Relaxed structures: C2Cl4N3P

Hydrostatic pressure was applied to C2Cl4N3P. The atoms and the lattice relaxed at each pressure.

C2Cl4N3P (Cmcm), relaxed in r2SCAN+D3(BJ)-ATM (our DFT code):
{"group": "Cmcm", "cell": {"a": 7.042, "b": 12.823, "c": 8.642}, "sites": [["C", "8f", 0, 0.2214, 0.6192], ["Cl", "8f", 0, 0.2987, 0.0463], ["Cl", "8g", 0.2225, 0.0437, 0.25], ["N", "4c", 0, 0.2765, 0.75], ["N", "8f", 0, 0.1208, 0.5953], ["P", "4c", 0, 0.0501, 0.75]]}

C2Cl4N3P (Cmcm), relaxed in HSE06+D3(BJ) (our DFT code):
{"group": "Cmcm", "cell": {"a": 7.111, "b": 12.752, "c": 8.607}, "sites": [["C", "8f", 0, 0.2242, 0.6188], ["Cl", "8f", 0, 0.3014, 0.0462], ["Cl", "8g", 0.2196, 0.0417, 0.25], ["N", "4c", 0, 0.2792, 0.75], ["N", "8f", 0, 0.1233, 0.5954], ["P", "4c", 0, 0.0521, 0.75]]}

C2Cl4N3P (Cmcm), at 2 GPa, relaxed in r2SCAN+D3(BJ) (our DFT code):
{"group": "Cmcm", "cell": {"a": 6.636, "b": 12.56, "c": 8.301}, "sites": [["C", "8f", 0, 0.2221, 0.1138], ["Cl", "8f", 0, 0.302, 0.5568], ["Cl", "8g", 0.236, 0.0467, 0.75], ["N", "4c", 0, 0.2778, 0.25], ["N", "8f", 0, 0.1198, 0.0887], ["P", "4c", 0, 0.0478, 0.25]]}

C2Cl4N3P (Cmcm), at 2 GPa, relaxed in r2SCAN+D3(BJ)-ATM (our DFT code):
{"group": "Cmcm", "cell": {"a": 6.651, "b": 12.572, "c": 8.313}, "sites": [["C", "8f", 0, 0.222, 0.6141], ["Cl", "8f", 0, 0.3018, 0.0564], ["Cl", "8g", 0.2355, 0.0466, 0.25], ["N", "4c", 0, 0.2777, 0.75], ["N", "8f", 0, 0.1197, 0.589], ["P", "4c", 0, 0.0479, 0.75]]}

C2Cl4N3P (Cmcm), at 2 GPa, relaxed in HSE06+D3(BJ) (our DFT code):
{"group": "Cmcm", "cell": {"a": 6.678, "b": 12.519, "c": 8.279}, "sites": [["C", "8f", 0, 0.2241, 0.6137], ["Cl", "8f", 0, 0.3036, 0.0563], ["Cl", "8g", 0.2338, 0.045, 0.25], ["N", "4c", 0, 0.2796, 0.75], ["N", "8f", 0, 0.1217, 0.5891], ["P", "4c", 0, 0.0495, 0.75]]}

C2Cl4N3P (Cmcm), at 4 GPa, relaxed in r2SCAN+D3(BJ) (our DFT code):
{"group": "Cmcm", "cell": {"a": 6.455, "b": 12.398, "c": 8.141}, "sites": [["C", "8f", 0, 0.2222, 0.6112], ["Cl", "8f", 0, 0.304, 0.0611], ["Cl", "8g", 0.2423, 0.0487, 0.25], ["N", "4c", 0, 0.2781, 0.75], ["N", "8f", 0, 0.1188, 0.5853], ["P", "4c", 0, 0.0463, 0.75]]}

C2Cl4N3P (Cmcm), at 4 GPa, relaxed in rVV10 (our DFT code):
{"group": "Cmcm", "cell": {"a": 6.48, "b": 12.399, "c": 8.152}, "sites": [["C", "8f", 0, 0.2248, 0.61], ["Cl", "8f", 0, 0.3079, 0.0632], ["Cl", "8g", 0.2444, 0.0488, 0.25], ["N", "4c", 0, 0.2807, 0.75], ["N", "8f", 0, 0.1207, 0.5831], ["P", "4c", 0, 0.0475, 0.75]]}

C2Cl4N3P (Cmcm), at 4 GPa, relaxed in r2SCAN+D3(BJ)-ATM (our DFT code):
{"group": "Cmcm", "cell": {"a": 6.467, "b": 12.408, "c": 8.15}, "sites": [["C", "8f", 0, 0.2221, 0.1114], ["Cl", "8f", 0, 0.3038, 0.5609], ["Cl", "8g", 0.2419, 0.0486, 0.75], ["N", "4c", 0, 0.278, 0.25], ["N", "8f", 0, 0.1188, 0.0856], ["P", "4c", 0, 0.0463, 0.25]]}

C2Cl4N3P (Cmcm), at 4 GPa, relaxed in HSE06+D3(BJ) (our DFT code):
{"group": "Cmcm", "cell": {"a": 6.477, "b": 12.364, "c": 8.114}, "sites": [["C", "8f", 0, 0.2238, 0.6109], ["Cl", "8f", 0, 0.3051, 0.0609], ["Cl", "8g", 0.2408, 0.0472, 0.25], ["N", "4c", 0, 0.2795, 0.75], ["N", "8f", 0, 0.1204, 0.5855], ["P", "4c", 0, 0.0475, 0.75]]}

C2Cl4N3P (Cmcm), at 6 GPa, relaxed in r2SCAN+D3(BJ) (our DFT code):
{"group": "Cmcm", "cell": {"a": 6.334, "b": 12.268, "c": 8.028}, "sites": [["C", "8f", 0, 0.2223, 0.6093], ["Cl", "8f", 0, 0.3057, 0.0639], ["Cl", "8g", 0.2464, 0.0502, 0.25], ["N", "4c", 0, 0.2783, 0.75], ["N", "8f", 0, 0.118, 0.5828], ["P", "4c", 0, 0.0452, 0.75]]}

C2Cl4N3P (Cmcm), at 6 GPa, relaxed in rVV10 (our DFT code):
{"group": "Cmcm", "cell": {"a": 6.363, "b": 12.28, "c": 8.045}, "sites": [["C", "8f", 0, 0.2247, 0.6081], ["Cl", "8f", 0, 0.3095, 0.0656], ["Cl", "8g", 0.2483, 0.0502, 0.25], ["N", "4c", 0, 0.2806, 0.75], ["N", "8f", 0, 0.1198, 0.5806], ["P", "4c", 0, 0.0464, 0.75]]}

C2Cl4N3P (Cmcm), at 6 GPa, relaxed in r2SCAN+D3(BJ)-ATM (our DFT code):
{"group": "Cmcm", "cell": {"a": 6.343, "b": 12.278, "c": 8.036}, "sites": [["C", "8f", 0, 0.2223, 0.1094], ["Cl", "8f", 0, 0.3055, 0.5637], ["Cl", "8g", 0.2461, 0.0501, 0.75], ["N", "4c", 0, 0.2782, 0.25], ["N", "8f", 0, 0.118, 0.083], ["P", "4c", 0, 0.0452, 0.25]]}

C2Cl4N3P (Cmcm), at 6 GPa, relaxed in HSE06+D3(BJ) (our DFT code):
{"group": "Cmcm", "cell": {"a": 6.342, "b": 12.238, "c": 7.998}, "sites": [["C", "8f", 0, 0.2234, 0.109], ["Cl", "8f", 0, 0.3064, 0.5637], ["Cl", "8g", 0.2455, 0.0491, 0.75], ["N", "4c", 0, 0.2792, 0.25], ["N", "8f", 0, 0.1192, 0.0829], ["P", "4c", 0, 0.046, 0.25]]}

C2Cl4N3P (Cmcm), at 8 GPa, relaxed in r2SCAN+D3(BJ) (our DFT code):
{"group": "Cmcm", "cell": {"a": 6.242, "b": 12.157, "c": 7.939}, "sites": [["C", "8f", 0, 0.2225, 0.1077], ["Cl", "8f", 0, 0.3073, 0.5659], ["Cl", "8g", 0.2495, 0.0514, 0.75], ["N", "4c", 0, 0.2785, 0.25], ["N", "8f", 0, 0.1174, 0.0806], ["P", "4c", 0, 0.0443, 0.25]]}

C2Cl4N3P (Cmcm), at 8 GPa, relaxed in rVV10 (our DFT code):
{"group": "Cmcm", "cell": {"a": 6.273, "b": 12.176, "c": 7.959}, "sites": [["C", "8f", 0, 0.2247, 0.6066], ["Cl", "8f", 0, 0.3109, 0.0674], ["Cl", "8g", 0.2488, 0.4487, 0.75], ["N", "4c", 0, 0.2806, 0.75], ["N", "8f", 0, 0.1191, 0.5785], ["P", "4c", 0, 0.0455, 0.75]]}

C2Cl4N3P (Cmcm), at 8 GPa, relaxed in r2SCAN+D3(BJ)-ATM (our DFT code):
{"group": "Cmcm", "cell": {"a": 6.25, "b": 12.166, "c": 7.946}, "sites": [["C", "8f", 0, 0.2224, 0.6078], ["Cl", "8f", 0, 0.3071, 0.0657], ["Cl", "8g", 0.2493, 0.0513, 0.25], ["N", "4c", 0, 0.2784, 0.75], ["N", "8f", 0, 0.1174, 0.5808], ["P", "4c", 0, 0.0443, 0.75]]}

C2Cl4N3P (Cmcm), at 8 GPa, relaxed in HSE06+D3(BJ) (our DFT code):
{"group": "Cmcm", "cell": {"a": 6.242, "b": 12.128, "c": 7.907}, "sites": [["C", "8f", 0, 0.2232, 0.6074], ["Cl", "8f", 0, 0.3077, 0.0657], ["Cl", "8g", 0.2489, 0.0505, 0.25], ["N", "4c", 0, 0.2791, 0.75], ["N", "8f", 0, 0.1182, 0.5807], ["P", "4c", 0, 0.0448, 0.75]]}

C2Cl4N3P (Cmcm), at 8 GPa, relaxed in LDA (CP2K):
{"group": "Cmcm", "cell": {"a": 6.15, "b": 11.952, "c": 7.852}, "sites": [["C", "8f", 0, 0.2224, 0.1056], ["Cl", "8f", 0, 0.3092, 0.568], ["Cl", "8g", 0.2474, 0.4432, 0.25], ["N", "4c", 0, 0.2785, 0.25], ["N", "8f", 0, 0.1155, 0.0792], ["P", "4c", 0, 0.0412, 0.25]]}
